Relaxed structures: SrMnNiGe2

Films of SrMnNiGe2 with (100) faces were cut to different thicknesses. Each has the bulk's composition, and bare surfaces. The in-plane lattice was held at the bulk's, and all atoms relaxed.

The (100) surface of SrMnNiGe2 (I-4m2), 4.1 Å film, spin-polarized, relaxed in PBEsol:
10
Lattice="4.1258 0 0 0 10.4846 0 0 0 15.0627" pbc="T T F"
Mn 0 8.168 6.11
Ge 2.063 9.531 6.059
Sr 2.063 4.732 6.484
Ge 2.063 1.4 7.016
Ni 2.063 7.622 7.456
Ni 0 2.38 7.606
Ge 0 6.643 8.047
Sr 0 9.974 8.579
Mn 2.063 2.926 8.953
Ge 0 4.289 9.004

The (100) surface of SrMnNiGe2 (I-4m2), 4.1 Å film, spin-polarized, relaxed in r2SCAN:
10
Lattice="4.2083 0 0 0 10.5991 0 0 0 15.0627" pbc="T T F"
Mn 0 8.315 5.959
Ge 2.104 9.702 6.142
Sr 2.104 4.71 6.456
Ge 2.104 1.412 7.143
Ni 2.104 7.658 7.337
Ni 0 2.358 7.726
Ge 0 6.712 7.92
Sr 0 10.01 8.607
Ge 0 4.403 8.92
Mn 2.104 3.015 9.104

The (100) surface of SrMnNiGe2 (I-4m2), 6.2 Å film, spin-polarized, relaxed in PBEsol:
15
Lattice="4.1258 0 0 0 10.4846 0 0 0 17.1255" pbc="T T F"
Sr 2.063 5.141 6.432
Ge 2.063 1.442 6.509
Ge 2.063 9.148 6.453
Mn 0 7.976 6.712
Ni 0 2.455 6.906
Sr 0 0.006 8.563
Mn 2.063 2.703 8.563
Ge 0 4.007 8.563
Ge 0 6.519 8.563
Ni 2.063 7.835 8.563
Ni 0 2.455 10.219
Mn 0 7.976 10.414
Ge 2.063 1.442 10.617
Sr 2.063 5.141 10.694
Ge 2.063 9.148 10.672

The (100) surface of SrMnNiGe2 (I-4m2), 6.2 Å film, spin-polarized, relaxed in r2SCAN (doubtful):
15
Lattice="4.2083 0 0 0 10.5991 0 0 0 17.1255" pbc="T T F"
Ge 2.104 1.439 6.392
Sr 2.104 5.151 6.413
Ge 2.104 9.313 6.484
Mn 0 8.073 6.61
Ni 0 2.478 6.866
Sr 0 0.017 8.563
Mn 2.104 2.668 8.563
Ge 0 4.056 8.563
Ge 0 6.611 8.563
Ni 2.104 7.933 8.563
Ni 0 2.478 10.259
Mn 0 8.073 10.516
Ge 2.104 9.313 10.641
Ge 2.104 1.439 10.733
Sr 2.104 5.151 10.712

The (100) surface of SrMnNiGe2 (I-4m2), 8.3 Å film, spin-polarized, relaxed in PBEsol:
20
Lattice="4.1258 0 0 0 10.4846 0 0 0 19.1882" pbc="T T F"
Ge 2.063 9.13 6.389
Ge 2.063 1.565 6.469
Sr 2.063 5.04 6.497
Mn 0 7.944 6.641
Ni 0 2.535 6.91
Sr 0 0.039 8.434
Ni 2.063 7.833 8.475
Ge 0 6.535 8.562
Mn 2.063 2.649 8.653
Ge 0 3.91 8.745
Ge 2.063 9.152 10.443
Mn 0 7.891 10.535
Ge 2.063 1.293 10.626
Ni 0 2.591 10.714
Sr 2.063 5.281 10.754
Ni 2.063 7.777 12.278
Mn 2.063 2.702 12.547
Ge 0 6.808 12.719
Sr 0 10.282 12.691
Ge 0 3.888 12.799

The (100) surface of SrMnNiGe2 (I-4m2), 8.3 Å film, spin-polarized, relaxed in r2SCAN:
20
Lattice="4.2083 0 0 0 10.5991 0 0 0 19.1882" pbc="T T F"
Ge 2.104 1.575 6.387
Sr 2.104 5.054 6.427
Ge 2.104 9.29 6.393
Mn 0 8.048 6.468
Ni 0 2.531 6.882
Ge 0 6.611 8.436
Sr 0 0.034 8.451
Ni 2.104 7.947 8.472
Mn 2.104 2.641 8.673
Ge 0 3.964 8.7
Mn 0 7.941 10.515
Ge 2.104 9.264 10.488
Ni 0 2.648 10.716
Sr 2.104 5.334 10.738
Ge 2.104 1.312 10.752
Ni 2.104 7.83 12.306
Mn 2.104 2.748 12.72
Ge 0 3.991 12.795
Ge 0 6.875 12.802
Sr 0 10.353 12.761
